Crystal record: LiTiV2O6 (Cm)

The starting structure is Materials Project mp-1176571.

Method
Structure relaxed by PBEsol in the program VASP. Relaxed separately: the machine-learned potential PET-OMat-S.

Computing times, on virtual CPUs of a shared server
Method | k-points | One run
PBEsol (VASP) | 9×5×9 | 3.4 min on 6 CPUs
PET-OMat-S | n/a | under 1 s on 1 CPU
One run is the wall time to compute the 10-atom cell from scratch, at fixed geometry with those k-points, plus any analysis of its bands, orbitals and charges, which differs between methods.

PBEsol often misses the gap of magnetic compounds like this one. The spins were started parallel, and another order may lie lower.

Structure
The crystal is monoclinic (Cm). Its primitive cell in fractional coordinates:
a, b, c = 2.934, 5.853, 6.359 Å; α, β, γ = 103.53°, 103.34°, 90°
Li 0.6697 0.8328 0.3393
O 0.4994 0.7995 0.9989
O 0.8262 0.4221 0.6525
O 0.1538 0.0995 0.3076
O 0.8396 0.8709 0.6792
O 0.1787 0.5657 0.3574
O 0.4976 0.244 0.9953
Ti 0.3488 0.6372 0.6977
V 0.9932 0.0352 0.9864
V 0.6589 0.331 0.3179

Li has 6 O at 2.06 to 2.19 Å; Ti has 6 O at 1.88 to 2.05 Å; V has 6 O at 1.90 to 2.03 Å.

Stability
At 0 K, PET-OMat-S finds no imaginary vibration in a supercell of 20 atoms.

Properties
Formation energy (eV/atom): PBEsol gives −2.566
Spin moment per atom (μB): PBEsol gives 0.30
Volume per atom (Å³): PBEsol gives 10.31, PET-OMat-S gives 11.04
Bulk modulus (GPa): PET-OMat-S gives 79

It has no band gap in PBEsol.